Computed properties of Ba2CuPdGe6 (Amm2)

This crystal was modelled from BaCuGe3 (I4mm) by replacing 50% of the Cu by Ag in an ordered pattern, then replacing Ag by Pd.

The geometry is from r2SCAN (500 eV cutoff) under symmetry constraints. Values from PBEsol and the machine-learned potential MACE-MPA-0 follow a separate relaxation.

Computing times, on virtual CPUs of a shared AMD EPYC server
Method | k-points | One run
r2SCAN | 6×6×5 | 2.4 min on 1 CPU
PBEsol | 6×6×5 | 83 s on 1 CPU
r2SCAN (second run) | 6×6×5 | 2 min on 1 CPU
HSE06 | 6×6×5 | 2.5 min on 8 CPUs
MACE-MPA-0 | n/a | under 1 s on 1 CPU
One run is the wall time to compute the 10-atom cell from scratch, at fixed geometry with those k-points, plus any analysis of its bands, orbitals and charges, which differs between methods.

The density of states is a broadened average over interpolated bands, and can be 20% or more from the value at the Fermi level itself.

The crystal is orthorhombic (Amm2). Its primitive cell in JSON:
{"lattice_angstrom": [[-2.2803, -2.2803, -5.154], [2.2803, 2.2803, -5.154], [4.5723, -4.5723, 0.0]], "species": ["Pd", "Cu", "Ge", "Ge", "Ge", "Ge", "Ge", "Ge", "Ba", "Ba"], "fractional": [[0.1452, 0.1452, 0.5], [0.6444, 0.6444, 0.0], [0.3932, 0.3932, 0.0], [0.8928, 0.8928, 0.5], [0.5032, 0.997, 0.7513], [0.997, 0.5032, 0.2487], [0.997, 0.5032, 0.7513], [0.5032, 0.997, 0.2487], [0.0003, 0.0003, 0.0], [0.4972, 0.4972, 0.5]]}

At 0 K, r2SCAN finds no imaginary vibration at the zone centre.

Property | r2SCAN | PBEsol | MACE-MPA-0
Formation energy (eV/atom) | −0.478 | −0.534 | −0.454
Volume per atom (Å³) | 21.49 | 20.79 | 22.26
Bulk modulus (GPa) | n/a | 74 | 60
Density of states at E_F (states/eV per atom) | 0.32 | 0.32 | n/a

It has no band gap in r2SCAN, and the states at the Fermi level are mainly Ge p. It has none in HSE06 either.